Computed properties of In7NP3As3 (R3m)

The starting structure is that of InP (F-43m), with 1/7 of the P replaced by N and 3/7 of the P replaced by As in one ordered arrangement.

The geometry is from r2SCAN (our DFT code, 500 eV cutoff) under symmetry constraints. Values from PBEsol (our DFT code) and the machine-learned potential PET-OMat-S+D3(BJ) follow a separate relaxation.

Computing times, on virtual CPUs of a shared AMD EPYC server
Method | k-points | One run
r2SCAN (our DFT code) | 7×7×7 | 2.3 min on 2 CPUs
r2SCAN (VASP) | 7×7×7 | not given
PBEsol (our DFT code) | 7×7×7 | 2.7 min on 1 CPU
MS0 (VASP) | 7×7×7 | not given
LAK (VASP) | 7×7×7 | not given
HISS (our DFT code) | 4×4×4 | 2.7 min on 4 CPUs
HSE06 (VASP) | 4×4×4 | not given
PET-OMat-S+D3(BJ) | n/a | under 1 s on 1 CPU
One run is the wall time to compute the 14-atom cell from scratch, at fixed geometry with those k-points, plus any analysis of its bands, orbitals and charges, which differs between methods. Semilocal runs correct the energies, forces and stresses of HISS (our DFT code) and HSE06 (VASP) for a coarse k-mesh, and a single run's time leaves them out.

The formation energy's elemental references include orthorhombic P. The hardness isn't simulated, but is estimated as 0.151 times the shear modulus, by Teter's empirical rule. In tests on known covalent crystals, that was typically within 20% of the measured hardness, and at times 50% off. It leaves out the hardening of real samples by alloying, dopants and other defects.

The crystal is trigonal (R3m). Its primitive cell in extended XYZ format, in Å:
14
Lattice="-4.1525 0 0 2.0763 -3.5962 0 2.0763 1.1987 23.7829" pbc="T T T"
N 0 -2.397 21.255
P 0 0 18.187
P 0 0 7.552
P 0 -2.397 0.52
As 2.076 -1.199 14.699
As 0 -2.397 11.089
As -2.076 -1.199 4.052
In 0 -2.397 23.422
In 0 0 20.751
In 2.076 -1.199 17.338
In 0 -2.397 13.718
In 0 0 10.101
In -2.076 -1.199 6.68
In 0 -2.397 3.062

At 0 K, PBEsol finds no imaginary vibration at the zone centre.

Method | Formation energy (eV/atom) | Volume per atom (Å³) | Bulk modulus (GPa) | Vickers hardness estimate (GPa)
r2SCAN | −0.237 | 25.37 | n/a | n/a
PBEsol | −0.074 | 25.05 | 65 | 4.1
PET-OMat-S+D3(BJ) | −0.067 | 25.34 | 63 | 4.2

It has no band gap in r2SCAN. It has none in HSE06 either.